SnHf2PbO8 (P2/m)

This crystal was built from SnGe2SiO8 (P2/m; itself made from GeO2 by substitution) by replacing Si by Pb, then replacing Ge by Hf.

We optimised the atoms and lattice with plane-wave r2SCAN in VASP, keeping the symmetry. For comparison we relaxed it with PBE (VASP) and the machine-learned potential MACE-MPA-0.

Computing times, on virtual CPUs of a shared server
Method | k-points | One run
r2SCAN (VASP) | 6×9×3 | 4.5 min on 2 CPUs
PBE (VASP) | 6×9×3 | 4 min on 1 CPU
r2SCAN+rVV10 (VASP) | 6×9×3 | 7 min on 2 CPUs
MACE-MPA-0 | n/a | under 1 s on 1 CPU
One run is the wall time to compute the 12-atom cell from scratch, at fixed geometry with those k-points, plus any analysis of its bands, orbitals and charges, which differs between methods.

Spin-orbit coupling is left out of the properties listed below, though the crystal holds Pb.

The crystal is monoclinic (P2/m). Its primitive cell in POSCAR format:
SnHf2PbO8
1.0
4.8571 0 0.0603
0 -3.2374 0
0.0681 0 -9.7461
O Pb Hf Sn
8 1 2 1
Direct
0.6853 0 0.3378
0.8063 0.5 0.0952
0.3035 0 0.1485
0.2045 0.5 0.3971
0.6965 0 0.8515
0.7955 0.5 0.6029
0.3147 0 0.6622
0.1937 0.5 0.9048
0 0 0.5
0.5003 0.5 0.2427
0.4997 0.5 0.7573
0 0 0

Band gap (eV): r2SCAN gives 1.96, PBE gives 1.21
Formation energy (eV/atom): r2SCAN gives −2.661, PBE gives −2.381, MACE-MPA-0 gives −2.533
Volume per atom (Å³): r2SCAN gives 12.77, PBE gives 13.18, MACE-MPA-0 gives 13.23
Bulk modulus (GPa): MACE-MPA-0 gives 172
Harmonic-mean electron mass (m_e): r2SCAN gives 0.371, PBE gives 0.314
Harmonic-mean hole mass (m_e): r2SCAN gives 1.77, PBE gives 1.85

In r2SCAN the gap is direct; the valence edge is mainly O p.

At 0 K, MACE-MPA-0 finds no imaginary vibration in a supercell of 48 atoms.